Magnetic moments of TiCoP (Pnma)

The starting structure is Materials Project mp-1102138.

VASP relaxed the atoms and the lattice in PBE, with PBE PAW potentials (P, Ti_pv, Co), a 520 eV cutoff, Gaussian smearing of 0.1 eV and 5×8×4 k-points along the computed cell's own vectors. The spins are collinear and spin–orbit coupling is left out, so no moment has an orbital part. An atom's moment is the part within a sphere round it, so the atoms' moments needn't add up to the cell's.

Computing times, on virtual CPUs of a shared Intel Xeon server
Method | k-points | Work | Runs | Total CPU time
PBE (VASP) | 5×8×4 | 1 cell of 12 atoms, relaxed | 6 | 3.4 h
A total includes any relaxation, mostly from another method's geometry, and further runs for band edges, spin states, other properties or references, whose cells and meshes can differ.

The PBE formation energy is against the pure elements, each relaxed by the same method, and has no fitted corrections. In a test on known compounds, such values lay typically 0.05 eV per atom from measured enthalpies, and over 0.18 in one case of ten. It doesn't show whether the crystal is stable against other compounds.

The crystal is orthorhombic (Pnma). Its 12-atom cell in fractional coordinates:
a, b, c = 6.027, 3.551, 6.844 Å; α, β, γ = 90°, 90°, 90°
P 0.2327 0.25 0.1214
P 0.7327 0.25 0.3786
P 0.7673 0.75 0.8786
P 0.2673 0.75 0.6214
Ti 0.9756 0.25 0.6785
Ti 0.4756 0.25 0.8215
Ti 0.0244 0.75 0.3215
Ti 0.5244 0.75 0.1785
Co 0.86 0.25 0.0623
Co 0.36 0.25 0.4377
Co 0.14 0.75 0.9377
Co 0.64 0.75 0.5623

Spin moments in μB, in the same order of atoms:
PBE: 0.00 0.00 0.00 0.00 0.00 0.00 0.00 0.00 0.00 0.00 0.00 0.00

Net spin moment of the 12-atom cell: PBE gives 0.00 μB
Formation energy: PBE gives −1.156 eV/atom
Volume: PBE gives 12.21 Å³ per atom

In PBE the state given has no atom with a moment of 0.1 μB or more, and no gap or one of under 0.1 eV. Its spins started with sizes of 2.5 μB on Co. The crystal was first relaxed from a start with parallel spins, and two other patterns of signs were then tried at that geometry. Both ended with much the same moments as the first. An order that wasn't tried may lie lower. The relaxation kept the symmetry of the atoms and their starting spins. Any distortions of under 0.02 Å were then averaged out.